Relaxed structures: Sc4CdZnO8

One point defect at a time was put into Sc4CdZnO8: Zn-on-Sc antisite; H interstitial. The perfect cell has 28 atoms. Its lattice was held, and the atoms relaxed.

Sc4CdZnO8 (F-43m), relaxed in r2SCAN+D3(BJ)-ATM:
{"group": "F-43m", "cell": {"a": 8.848}, "sites": [["Cd", "4d", 0.25, 0.25, 0.75], ["O", "16e", 0.1095, 0.1095, 0.8905], ["O", "16e", 0.1337, 0.1337, 0.3663], ["Sc", "16e", 0.1249, 0.1249, 0.1249], ["Zn", "4b", 0, 0, 0.5]]}

A neutral Zn-on-Sc antisite in Sc4CdZnO8 (F-43m), 28-atom cell, spin-polarized, relaxed in r2SCAN:
28
Lattice="4.4333 4.4333 0 4.4333 -4.4333 0 0 0 -8.8666" pbc="T T T"
Zn 4.431 -0.002 -8.859
O 1.001 1.001 -7.948
O 3.487 3.487 -7.894
Sc 3.349 -3.303 -7.785
Sc 1.13 -1.085 -7.785
O 3.258 -1.176 -7.673
O 5.636 1.203 -7.687
Cd 2.235 2.235 -6.668
O 3.254 -3.251 -5.625
O 1.183 -1.179 -5.625
Sc 3.325 -1.108 -5.537
Sc 5.537 1.103 -5.538
O 5.404 -0.981 -5.396
O 3.453 0.971 -5.396
Zn 4.409 4.409 -4.413
O 3.451 -0.982 -3.465
O 5.389 0.956 -3.459
Sc 5.517 -1.132 -3.296
Sc 3.302 1.084 -3.296
O 1.16 1.16 -3.216
O 3.223 3.223 -3.243
Cd 6.644 2.211 -2.219
O 5.619 -1.162 -1.172
O 3.271 1.185 -1.172
Zn 1.108 1.108 -1.12
Sc 3.318 3.318 -1.103
O 3.466 -3.46 -0.988
O 0.973 -0.967 -0.988

A neutral Zn-on-Sc antisite in Sc4CdZnO8 (F-43m), 28-atom cell, spin-polarized, relaxed in PBEsol:
28
Lattice="4.4151 4.4151 0 4.4151 -4.4151 0 0 0 -8.8303" pbc="T T T"
Zn 4.415 -0.001 -8.821
O 0.995 0.995 -7.904
O 3.472 3.472 -7.86
Sc 3.336 -3.289 -7.75
Sc 1.126 -1.079 -7.75
O 5.614 1.199 -7.655
O 3.244 -1.171 -7.639
Cd 2.224 2.224 -6.64
O 3.239 -3.236 -5.603
O 1.179 -1.176 -5.603
Sc 3.311 -1.105 -5.515
Sc 5.514 1.099 -5.516
O 5.382 -0.976 -5.375
O 3.439 0.967 -5.375
Zn 4.393 4.393 -4.395
O 3.435 -0.98 -3.451
O 5.367 0.952 -3.445
Sc 5.494 -1.13 -3.283
Sc 3.285 1.079 -3.283
O 1.158 1.158 -3.218
O 3.208 3.208 -3.229
Cd 6.615 2.2 -2.209
O 5.596 -1.153 -1.168
O 3.262 1.181 -1.168
Zn 1.107 1.107 -1.117
Sc 3.304 3.304 -1.098
O 3.45 -3.446 -0.984
O 0.969 -0.965 -0.984

A neutral Zn-on-Sc antisite in Sc4CdZnO8 (F-43m), 28-atom cell, spin-polarized, relaxed in r2SCAN+D3(BJ)-ATM:
28
Lattice="4.4238 4.4238 0 4.4238 -4.4238 0 0 0 -8.8476" pbc="T T T"
Zn 4.422 -0.001 -8.84
O 1.002 1.002 -7.935
O 3.48 3.48 -7.876
Sc 3.341 -3.295 -7.77
Sc 1.128 -1.083 -7.77
O 3.252 -1.172 -7.657
O 5.623 1.199 -7.671
Cd 2.231 2.231 -6.654
O 3.249 -3.245 -5.612
O 1.179 -1.175 -5.612
Sc 3.317 -1.106 -5.525
Sc 5.525 1.101 -5.526
O 5.394 -0.98 -5.385
O 3.444 0.97 -5.385
Zn 4.398 4.398 -4.404
O 3.442 -0.981 -3.457
O 5.378 0.954 -3.451
Sc 5.505 -1.129 -3.287
Sc 3.294 1.081 -3.287
O 1.155 1.155 -3.207
O 3.216 3.216 -3.237
Cd 6.629 2.205 -2.214
O 5.606 -1.158 -1.168
O 3.265 1.182 -1.168
Zn 1.106 1.106 -1.119
Sc 3.312 3.312 -1.101
O 3.458 -3.452 -0.986
O 0.972 -0.966 -0.986

A neutral H interstitial in Sc4CdZnO8 (F-43m), 28-atom cell, relaxed in r2SCAN:
29
Lattice="4.4333 4.4333 0 4.4333 -4.4333 0 0 0 -8.8666" pbc="T T T"
Zn 4.445 -0.011 -8.864
O 5.352 -3.43 -7.858
Sc 3.265 -3.265 -7.879
O 7.863 -0.919 -7.858
O 3.221 -1.155 -7.684
Sc 1.066 -1.067 -7.723
O 5.588 1.212 -7.684
Cd 2.227 2.207 -6.648
O 3.206 -3.207 -5.71
O 1.241 -1.241 -5.602
Sc 3.346 -1.054 -5.56
Sc 5.487 1.088 -5.559
O 5.414 -0.981 -5.42
O 3.455 0.978 -5.373
H 8.262 0.603 -5.312
Zn 0.544 -0.543 -3.84
O 3.514 -1.003 -3.489
O 5.436 0.92 -3.489
Sc 5.579 -1.146 -3.335
Sc 3.381 1.052 -3.243
O 1.272 1.168 -3.164
O 3.265 3.161 -3.165
Cd 2.213 -2.213 -2.213
O 5.622 -1.188 -1.168
Sc 1.128 1.117 -1.056
O 3.26 1.173 -1.127
Sc 3.318 3.306 -1.057
O 3.472 -3.472 -1.007
O 0.957 -0.956 -0.912

A neutral H interstitial in Sc4CdZnO8 (F-43m), 28-atom cell, relaxed in PBEsol:
29
Lattice="4.4151 4.4151 0 4.4151 -4.4151 0 0 0 -8.8303" pbc="T T T"
Zn 4.426 -0.011 -8.828
O 5.33 -3.415 -7.827
Sc 3.25 -3.25 -7.846
O 7.83 -0.915 -7.827
Sc 1.061 -1.061 -7.69
O 3.205 -1.149 -7.652
O 5.565 1.21 -7.652
Cd 2.218 2.197 -6.622
O 3.192 -3.192 -5.688
O 1.234 -1.234 -5.579
Sc 3.331 -1.051 -5.539
Sc 5.466 1.084 -5.538
O 5.392 -0.977 -5.398
H 3.819 -3.818 -5.268
O 3.44 0.975 -5.35
Zn 0.545 -0.545 -3.824
O 3.497 -1.001 -3.474
O 5.416 0.918 -3.474
Sc 5.557 -1.142 -3.323
Sc 3.367 1.048 -3.23
O 1.267 1.164 -3.154
O 3.251 3.149 -3.154
Cd 2.205 -2.206 -2.2
O 5.599 -1.183 -1.168
Sc 1.124 1.112 -1.054
O 3.245 1.17 -1.125
Sc 3.303 3.291 -1.054
O 3.458 -3.458 -1.006
O 0.954 -0.954 -0.912

A neutral H interstitial in Sc4CdZnO8 (F-43m), 28-atom cell, relaxed in r2SCAN+D3(BJ)-ATM:
29
Lattice="4.4238 4.4238 0 4.4238 -4.4238 0 0 0 -8.8476" pbc="T T T"
Zn 4.435 -0.011 -8.844
Sc 3.258 -3.258 -7.861
O 5.341 -3.422 -7.841
O 7.845 -0.918 -7.84
O 3.215 -1.151 -7.668
Sc 1.064 -1.065 -7.705
O 5.574 1.208 -7.668
Cd 2.222 2.201 -6.633
O 3.203 -3.202 -5.694
O 1.235 -1.235 -5.587
Sc 3.339 -1.053 -5.547
Sc 5.477 1.085 -5.548
O 5.404 -0.98 -5.408
O 3.447 0.976 -5.36
H 8.25 0.596 -5.3
Zn 0.538 -0.538 -3.837
O 3.503 -1.002 -3.48
O 5.426 0.921 -3.48
Sc 5.567 -1.143 -3.327
Sc 3.373 1.051 -3.237
O 1.266 1.165 -3.162
O 3.259 3.158 -3.161
Cd 2.21 -2.209 -2.206
O 5.607 -1.184 -1.166
Sc 1.126 1.114 -1.055
O 3.254 1.17 -1.124
Sc 3.31 3.298 -1.055
O 3.464 -3.464 -1.006
O 0.956 -0.956 -0.913
